Crystal record: Ti2RhPtAl2 (P-6m2)

Ti2RhPtAl2 was derived from Ti2RhPtGa2 (P-6m2) by replacing Ga by Al.

Structure relaxed by PBEsol in our DFT code. Relaxed separately: the hybrid HSE06 (our DFT code), the machine-learned potential SevenNet-l3i5 and MS-PBEl (VASP).

Computing times, on virtual CPUs of a shared AMD EPYC server
Method | k-points | One run
PBEsol (our DFT code) | 10×10×7 | 37 s on 1 CPU
r2SCAN (our DFT code) | 10×10×7 | 34 s on 1 CPU
MS-PBEl (VASP) | 10×10×7 | not given
HSE06 (our DFT code) | 8×8×6 | 78 s on 4 CPUs
SevenNet-l3i5 | n/a | under 1 s on 1 CPU
One run is the wall time to compute the 6-atom cell from scratch, at fixed geometry with those k-points, plus any analysis of its bands, orbitals and charges, which differs between methods.

PBEsol: This metal's phonons change too much with the k-mesh or smearing to give. HSE06 tends to make a metal's bands too wide and its moments too large, so a GGA is often nearer to measurement. MS-PBEl is a meta-GGA “made simple”, meant for molecules on metals. The density of states is a broadened average over interpolated bands, and can be 20% or more from the value at the Fermi level itself.

The crystal is hexagonal (P-6m2). Its primitive cell in POSCAR format:
Ti2RhPtAl2
1.0
-2.2059 3.8207 0
-2.2059 -3.8207 0
0 0 5.2226
Ti Al Rh Pt
2 2 1 1
Direct
0 0 0.2427
0 0 0.7573
0.3333 0.6667 0.5
0.6667 0.3333 0
0.3333 0.6667 0
0.6667 0.3333 0.5

Property | PBEsol | HSE06 | SevenNet-l3i5 | MS-PBEl
Formation energy (eV/atom) | −0.855 | −0.971 | −0.866 | −0.905
Volume per atom (Å³) | 14.67 | 14.81 | 15.36 | 14.99
Bulk modulus (GPa) | 173 | 174 | 178 | n/a
Density of states at E_F (states/eV per atom) | 0.56 | 0.37 | n/a | 0.60
Shear modulus (GPa) | 48 | 35 | 28 | n/a
Debye temperature from elasticity (K) | 326 | 280 | 252 | n/a

It has no band gap in PBEsol. It has none in HSE06 either.

At 0 K, PBEsol finds it unstable, with imaginary vibration at the zone centre (down to 34i cm⁻¹).